Relaxed structures: MnPt3

Biaxial strain was applied to MnPt3 in the (110) plane. Positive strain is tensile. The atoms and the rest of the lattice relaxed, so that the only stress is the imposed one.

MnPt3 (Pm-3m), -1.6% biaxial strain in the (110) plane, spin-polarized, relaxed in r2SCAN:
{"group": "Cmmm", "cell": {"a": 5.44, "b": 5.616, "c": 3.847}, "sites": [["Mn", "2a", 0, 0, 0], ["Pt", "2b", 0, 0.5, 0], ["Pt", "4f", 0.25, 0.25, 0.5]]}

MnPt3 (Pm-3m), -1.6% biaxial strain in the (110) plane, spin-polarized, relaxed in PBEsol:
{"group": "Cmmm", "cell": {"a": 5.39, "b": 5.565, "c": 3.811}, "sites": [["Mn", "2a", 0, 0, 0], ["Pt", "2b", 0, 0.5, 0], ["Pt", "4f", 0.25, 0.25, 0.5]]}

MnPt3 (Pm-3m), -0.8% biaxial strain in the (110) plane, spin-polarized, relaxed in r2SCAN:
{"group": "Cmmm", "cell": {"a": 5.484, "b": 5.569, "c": 3.878}, "sites": [["Mn", "2a", 0, 0, 0], ["Pt", "2b", 0, 0.5, 0], ["Pt", "4f", 0.25, 0.25, 0.5]]}

MnPt3 (Pm-3m), -0.8% biaxial strain in the (110) plane, spin-polarized, relaxed in PBEsol:
{"group": "Cmmm", "cell": {"a": 5.434, "b": 5.518, "c": 3.842}, "sites": [["Mn", "2a", 0, 0, 0], ["Pt", "2b", 0, 0.5, 0], ["Pt", "4f", 0.25, 0.25, 0.5]]}

MnPt3 (Pm-3m), +0.8% biaxial strain in the (110) plane, spin-polarized, relaxed in r2SCAN:
{"group": "Cmmm", "cell": {"a": 5.493, "b": 5.573, "c": 3.941}, "sites": [["Mn", "2a", 0, 0, 0], ["Pt", "2b", 0, 0.5, 0], ["Pt", "4f", 0.25, 0.25, 0.5]]}

MnPt3 (Pm-3m), +0.8% biaxial strain in the (110) plane, spin-polarized, relaxed in PBEsol:
{"group": "Cmmm", "cell": {"a": 5.442, "b": 5.521, "c": 3.904}, "sites": [["Mn", "2a", 0, 0, 0], ["Pt", "2b", 0, 0.5, 0], ["Pt", "4f", 0.25, 0.25, 0.5]]}

MnPt3 (Pm-3m), +1.6% biaxial strain in the (110) plane, spin-polarized, relaxed in r2SCAN:
{"group": "Cmmm", "cell": {"a": 5.46, "b": 5.617, "c": 3.972}, "sites": [["Mn", "2a", 0, 0, 0], ["Pt", "2b", 0, 0.5, 0], ["Pt", "4f", 0.25, 0.25, 0.5]]}

MnPt3 (Pm-3m), +1.6% biaxial strain in the (110) plane, spin-polarized, relaxed in PBEsol:
{"group": "Cmmm", "cell": {"a": 5.411, "b": 5.565, "c": 3.935}, "sites": [["Mn", "2a", 0, 0, 0], ["Pt", "2b", 0, 0.5, 0], ["Pt", "4f", 0.25, 0.25, 0.5]]}

MnPt3 (Pm-3m), +1.6% biaxial strain in the (110) plane, other dimensions held, spin-polarized, relaxed in r2SCAN:
{"group": "Cmmm", "cell": {"a": 5.529, "b": 5.617, "c": 3.972}, "sites": [["Mn", "2a", 0, 0, 0], ["Pt", "2b", 0, 0.5, 0], ["Pt", "4f", 0.25, 0.25, 0.5]]}

MnPt3 (Pm-3m), +1.6% biaxial strain in the (110) plane, other dimensions held, spin-polarized, relaxed in PBEsol:
{"group": "Cmmm", "cell": {"a": 5.477, "b": 5.565, "c": 3.935}, "sites": [["Mn", "2a", 0, 0, 0], ["Pt", "2b", 0, 0.5, 0], ["Pt", "4f", 0.25, 0.25, 0.5]]}
